Relaxed structures: Sn2SiGeTe8

In Sn2SiGeTe8, every Sn atom was replaced by Zr or Hf. Each began in the structure of Sn2SiGeTe8, and the atoms and the lattice relaxed within its symmetry.

Zr2SiGeTe8 (Pmmm), unstable to distortion according to a learned potential, relaxed in r2SCAN (VASP):
{"group": "Pmmm", "cell": {"a": 4.06, "b": 9.648, "c": 9.742}, "sites": [["Ge", "1a", 0, 0, 0], ["Si", "1d", 0.5, 0, 0.5], ["Te", "2o", 0.5, 0.2006, 0], ["Te", "2p", 0.5, 0.2938, 0.5], ["Te", "2q", 0, 0, 0.3142], ["Te", "2r", 0, 0.5, 0.2043], ["Zr", "1f", 0.5, 0.5, 0], ["Zr", "1g", 0, 0.5, 0.5]]}

Zr2SiGeTe8 (Pmmm), unstable to distortion according to a learned potential, relaxed in PBEsol (GPAW):
{"group": "Pmmm", "cell": {"a": 3.891, "b": 9.644, "c": 9.677}, "sites": [["Ge", "1a", 0, 0, 0], ["Si", "1d", 0.5, 0, 0.5], ["Te", "2o", 0.5, 0.2056, 0], ["Te", "2p", 0.5, 0.2894, 0.5], ["Te", "2q", 0, 0, 0.3103], ["Te", "2r", 0, 0.5, 0.2089], ["Zr", "1f", 0.5, 0.5, 0], ["Zr", "1g", 0, 0.5, 0.5]]}

Hf2SiGeTe8 (Pmmm), unstable to distortion according to a learned potential, relaxed in r2SCAN (VASP):
{"group": "Pmmm", "cell": {"a": 4.105, "b": 9.549, "c": 9.6}, "sites": [["Ge", "1a", 0, 0, 0], ["Hf", "1f", 0.5, 0.5, 0], ["Hf", "1g", 0, 0.5, 0.5], ["Si", "1d", 0.5, 0, 0.5], ["Te", "2o", 0.5, 0.2019, 0], ["Te", "2p", 0.5, 0.2976, 0.5], ["Te", "2q", 0, 0, 0.3125], ["Te", "2r", 0, 0.5, 0.2019]]}

Hf2SiGeTe8 (Pmmm), unstable to distortion according to a learned potential, relaxed in PBEsol (GPAW):
{"group": "Pmmm", "cell": {"a": 3.948, "b": 9.569, "c": 9.571}, "sites": [["Ge", "1a", 0, 0, 0], ["Hf", "1d", 0.5, 0, 0.5], ["Hf", "1g", 0, 0.5, 0.5], ["Si", "1f", 0.5, 0.5, 0], ["Te", "2m", 0, 0.3097, 0], ["Te", "2n", 0, 0.2065, 0.5], ["Te", "2s", 0.5, 0, 0.2063], ["Te", "2t", 0.5, 0.5, 0.2929]]}
